Relaxed structures: Ni2TeSe3

One point defect at a time was put into a sheet of Ni2TeSe3: Ni vacancy (next to 4 Se and 2 Te); Te vacancy. The perfect cell has 36 atoms. Its lattice was held, and the atoms relaxed.

A sheet of Ni2TeSe3, relaxed in r2SCAN:
36
Lattice="0 12.308 0 -10.659 -6.154 0 0 0 16.0813" pbc="T T F"
Te -3.553 -2.051 6.53
Te -7.106 4.103 6.53
Te 0 4.103 6.53
Se -8.868 -5.12 6.83
Se -7.106 -2.068 6.83
Se -8.897 1.034 6.83
Se -5.315 1.034 6.83
Se -1.791 1.034 6.83
Se -3.553 4.086 6.83
Se -5.344 7.188 6.83
Se -1.762 7.188 6.83
Se 0 10.24 6.83
Ni -8.883 -3.077 8.041
Ni -5.33 -3.077 8.041
Ni -7.106 0 8.041
Ni -3.553 0 8.041
Ni 0 0 8.041
Ni -8.883 3.077 8.041
Ni -5.33 3.077 8.041
Ni -1.777 3.077 8.041
Ni -7.106 6.154 8.041
Ni -3.553 6.154 8.041
Ni 0 6.154 8.041
Ni -1.777 9.231 8.041
Se -8.897 -1.034 9.251
Se -5.315 -1.034 9.251
Se -1.791 -1.034 9.251
Se -7.106 2.068 9.251
Se 0 2.068 9.251
Se -8.868 5.12 9.251
Se -5.344 5.12 9.251
Se -1.762 5.12 9.251
Se -3.553 8.222 9.251
Te -7.106 -4.103 9.551
Te -3.553 2.051 9.551
Te 0 8.205 9.551

A sheet of Ni2TeSe3, relaxed in PBEsol:
36
Lattice="0 12.0888 0 -10.4692 -6.0444 0 0 0 16.0813" pbc="T T F"
Te -3.49 -2.015 6.517
Te -6.979 4.03 6.517
Te 0 4.03 6.517
Se -8.719 -5.034 6.82
Se -6.979 -2.02 6.82
Se -8.729 1.01 6.82
Se -5.23 1.01 6.82
Se -1.75 1.01 6.82
Se -3.49 4.024 6.82
Se -5.24 7.055 6.82
Se -1.74 7.055 6.82
Se 0 10.068 6.82
Ni -8.724 -3.022 8.041
Ni -5.235 -3.022 8.041
Ni -6.979 0 8.041
Ni -3.49 0 8.041
Ni 0 0 8.041
Ni -8.724 3.022 8.041
Ni -5.235 3.022 8.041
Ni -1.745 3.022 8.041
Ni -6.979 6.044 8.041
Ni -3.49 6.044 8.041
Ni 0 6.044 8.041
Ni -1.745 9.067 8.041
Se -8.729 -1.01 9.262
Se -5.23 -1.01 9.262
Se -1.75 -1.01 9.262
Se -6.979 2.02 9.262
Se 0 2.02 9.262
Se -8.719 5.034 9.262
Se -5.24 5.034 9.262
Se -1.74 5.034 9.262
Se -3.49 8.065 9.262
Te -6.979 -4.03 9.564
Te -3.49 2.015 9.564
Te 0 8.059 9.564

A sheet of Ni2TeSe3, relaxed in r2SCAN+rVV10:
36
Lattice="0 12.2329 0 -10.594 -6.1164 0 0 0 16.0813" pbc="T T F"
Te -3.531 -2.039 6.523
Te -7.063 4.078 6.523
Te 0 4.078 6.523
Se -8.816 -5.09 6.822
Se -7.063 -2.054 6.822
Se -8.841 1.027 6.822
Se -5.284 1.027 6.822
Se -1.778 1.027 6.822
Se -3.531 4.063 6.822
Se -5.31 7.143 6.822
Se -1.753 7.143 6.822
Se 0 10.179 6.822
Ni -8.828 -3.058 8.041
Ni -5.297 -3.058 8.041
Ni -7.063 0 8.041
Ni -3.531 0 8.041
Ni 0 0 8.041
Ni -8.828 3.058 8.041
Ni -5.297 3.058 8.041
Ni -1.766 3.058 8.041
Ni -7.063 6.116 8.041
Ni -3.531 6.116 8.041
Ni 0 6.116 8.041
Ni -1.766 9.175 8.041
Se -8.841 -1.027 9.259
Se -5.284 -1.027 9.259
Se -1.778 -1.027 9.259
Se -7.063 2.054 9.259
Se 0 2.054 9.259
Se -8.816 5.09 9.259
Se -5.31 5.09 9.259
Se -1.753 5.09 9.259
Se -3.531 8.17 9.259
Te -7.063 -4.078 9.558
Te -3.531 2.039 9.558
Te 0 8.155 9.558

A neutral Ni vacancy (next to 4 Se and 2 Te) in a sheet of Ni2TeSe3, 36-atom cell, relaxed in r2SCAN:
35
Lattice="0 12.308 0 -10.659 -6.154 0 0 0 16.0813" pbc="T T F"
Te -3.435 -1.916 6.464
Te -0.12 4.237 6.464
Se -9.107 -4.961 6.64
Te -7.104 4.124 6.637
Se -5.106 7.344 6.64
Se -7.106 -2.038 6.811
Se -8.877 1.125 6.895
Se -5.336 1.127 6.897
Se -1.812 1.064 6.878
Se -3.538 4.119 6.895
Se -1.741 7.217 6.877
Se -0.015 10.274 6.893
Ni -8.969 -2.992 7.903
Ni -5.243 -2.993 7.903
Ni -10.635 0.037 8.078
Ni -7.106 0.025 8.068
Ni -3.577 0.037 8.078
Ni -0.049 0.045 8.084
Ni -1.74 3.132 8.087
Ni -3.504 6.199 8.085
Ni -1.812 9.287 8.085
Ni -8.887 3.127 8.153
Ni -5.325 3.128 8.157
Te -7.105 6.565 8.316
Se -8.859 -1.096 9.234
Se -5.353 -1.097 9.234
Se -10.587 -4.029 9.282
Se -1.828 -0.972 9.304
Se -1.725 5.182 9.305
Se -3.624 8.28 9.281
Se -7.107 2.074 9.36
Se -9.091 5.087 9.505
Se -5.122 5.089 9.507
Te -3.525 2.083 9.604
Te -0.027 8.238 9.601

A neutral Ni vacancy (next to 4 Se and 2 Te) in a sheet of Ni2TeSe3, 36-atom cell, relaxed in PBEsol:
35
Lattice="0 12.0888 0 -10.4692 -6.0444 0 0 0 16.0813" pbc="T T F"
Te -6.979 3.787 6.441
Te -3.424 -1.949 6.496
Te -0.066 4.096 6.496
Se -8.988 -4.861 6.616
Se -4.971 7.228 6.616
Se -6.979 -1.98 6.824
Se -1.795 1.012 6.866
Se -8.714 1.12 6.894
Se -5.244 1.12 6.895
Se -10.461 4.065 6.884
Se -3.498 4.066 6.884
Se -1.695 7.057 6.866
Ni -8.749 -2.978 7.963
Ni -5.21 -2.978 7.964
Ni -10.425 0.006 8.098
Ni -6.979 0.049 8.071
Ni -3.534 0.006 8.098
Ni -0.033 0.058 8.076
Ni -8.708 3.098 8.139
Ni -5.251 3.098 8.14
Ni -1.725 3.063 8.069
Ni -3.457 6.103 8.077
Ni -1.765 9.107 8.069
Te -6.979 6.697 8.46
Se -10.413 -3.951 9.293
Se -8.674 -1.072 9.269
Se -5.285 -1.072 9.269
Se -1.757 -0.978 9.308
Se -1.732 5.066 9.309
Se -3.546 8.138 9.293
Se -6.98 2.06 9.356
Se -8.87 5.064 9.469
Se -5.089 5.064 9.47
Te -3.477 2.059 9.586
Te -0.012 8.104 9.586

A neutral Ni vacancy (next to 4 Se and 2 Te) in a sheet of Ni2TeSe3, 36-atom cell, relaxed in r2SCAN+rVV10:
35
Lattice="0 12.2329 0 -10.594 -6.1164 0 0 0 16.0813" pbc="T T F"
Te -3.419 -1.907 6.462
Te -0.114 4.208 6.463
Se -9.053 -4.929 6.628
Te -7.059 4.091 6.625
Se -5.073 7.296 6.629
Se -7.064 -2.021 6.799
Se -8.822 1.121 6.889
Se -5.305 1.123 6.891
Se -1.804 1.052 6.868
Se -3.518 4.093 6.889
Se -1.728 7.166 6.867
Se -0.014 10.21 6.884
Ni -8.907 -2.977 7.91
Ni -5.219 -2.979 7.906
Ni -10.567 0.034 8.082
Ni -7.063 0.028 8.068
Ni -3.559 0.034 8.081
Ni -0.047 0.044 8.08
Ni -1.728 3.111 8.087
Ni -3.484 6.16 8.083
Ni -1.802 9.227 8.083
Ni -8.831 3.111 8.154
Ni -5.294 3.112 8.16
Te -7.06 6.553 8.323
Se -8.799 -1.091 9.248
Se -5.326 -1.092 9.246
Se -10.518 -4.007 9.29
Se -1.813 -0.968 9.31
Se -1.717 5.15 9.313
Se -3.606 8.227 9.287
Se -7.064 2.063 9.367
Se -9.029 5.063 9.506
Se -5.096 5.064 9.511
Te -3.501 2.069 9.61
Te -0.03 8.188 9.608

A neutral Te vacancy in a sheet of Ni2TeSe3, 36-atom cell, relaxed in r2SCAN:
35
Lattice="0 12.308 0 -10.659 -6.154 0 0 0 16.0813" pbc="T T F"
Te -3.553 -2.051 6.538
Te -7.106 4.103 6.538
Se -8.913 -5.031 6.837
Se -7.206 -2.074 6.837
Se -8.952 0.951 6.837
Se -5.321 1.031 6.792
Se -1.746 1.123 6.837
Se -3.453 4.08 6.837
Se -1.707 7.105 6.837
Se -5.338 7.185 6.792
Se 0 10.247 6.792
Ni -5.361 -3.082 8.017
Ni -7.119 -0.007 8.036
Ni -3.542 0.03 8.017
Ni 0 0.015 8.036
Ni -8.903 3.052 8.017
Ni -5.298 3.072 8.017
Ni -3.54 6.146 8.036
Ni -7.117 6.184 8.017
Ni -1.756 9.206 8.017
Ni -8.885 -3.076 8.131
Ni -1.774 3.078 8.131
Ni 0 6.151 8.131
Se -5.306 -1.019 9.218
Se -7.089 2.069 9.218
Se -8.876 5.105 9.218
Se -5.353 5.135 9.218
Se -3.57 8.223 9.218
Se -1.783 11.259 9.218
Se -8.906 -1.039 9.282
Se 0 2.079 9.282
Se -1.753 5.115 9.282
Te -3.596 2.026 9.585
Te -7.063 8.18 9.585
Te 0 8.255 9.585

A neutral Te vacancy in a sheet of Ni2TeSe3, 36-atom cell, relaxed in PBEsol:
35
Lattice="0 12.0888 0 -10.4692 -6.0444 0 0 0 16.0813" pbc="T T F"
Te -3.49 -2.015 6.538
Te -6.979 4.03 6.538
Se -8.764 -4.931 6.841
Se -7.091 -2.033 6.841
Se -8.796 0.92 6.841
Se -5.232 1.009 6.783
Se -1.705 1.113 6.841
Se -3.378 4.011 6.841
Se -1.673 6.965 6.841
Se -5.237 7.053 6.783
Se 0 10.071 6.783
Ni -5.277 -3.023 8.008
Ni -6.983 -0.002 8.038
Ni -3.469 0.037 8.008
Ni 0 0.005 8.038
Ni -8.746 2.985 8.008
Ni -5.192 3.022 8.008
Ni -3.486 6.042 8.038
Ni -7 6.082 8.008
Ni -1.723 9.03 8.008
Ni -8.748 -3.009 8.14
Ni -1.721 3.036 8.14
Ni 0 6.017 8.14
Se -5.205 -0.992 9.213
Se -6.952 2.033 9.213
Se -8.722 5.004 9.213
Se -5.264 5.052 9.213
Se -3.517 8.077 9.213
Se -1.747 11.048 9.213
Se -8.73 -1.011 9.299
Se 0 2.022 9.299
Se -1.739 5.034 9.299
Te -3.536 1.988 9.585
Te -6.933 8.033 9.585
Te 0 8.112 9.585

A neutral Te vacancy in a sheet of Ni2TeSe3, 36-atom cell, relaxed in r2SCAN+rVV10:
35
Lattice="0 12.2329 0 -10.594 -6.1164 0 0 0 16.0813" pbc="T T F"
Te -3.531 -2.039 6.535
Te -7.063 4.078 6.535
Se -8.862 -4.999 6.829
Se -7.165 -2.059 6.829
Se -8.897 0.941 6.829
Se -5.288 1.024 6.786
Se -1.732 1.118 6.829
Se -3.429 4.058 6.829
Se -5.306 7.141 6.786
Se -1.697 7.057 6.829
Se 0 10.184 6.786
Ni -5.332 -3.062 8.017
Ni -7.073 -0.006 8.037
Ni -3.517 0.032 8.017
Ni 0 0.012 8.037
Ni -8.849 3.03 8.017
Ni -5.262 3.055 8.017
Ni -7.077 6.148 8.017
Ni -3.521 6.11 8.037
Ni -1.745 9.146 8.017
Ni -8.837 -3.053 8.128
Ni -1.757 3.063 8.128
Ni 0 6.107 8.128
Se -5.272 -1.011 9.225
Se -7.043 2.057 9.225
Se -8.823 5.071 9.225
Se -5.322 5.105 9.225
Se -3.551 8.173 9.225
Se -1.771 11.187 9.225
Se -8.848 -1.031 9.292
Se 0 2.062 9.292
Se -1.746 5.085 9.292
Te -3.57 2.016 9.591
Te -7.024 8.133 9.591
Te 0 8.2 9.591
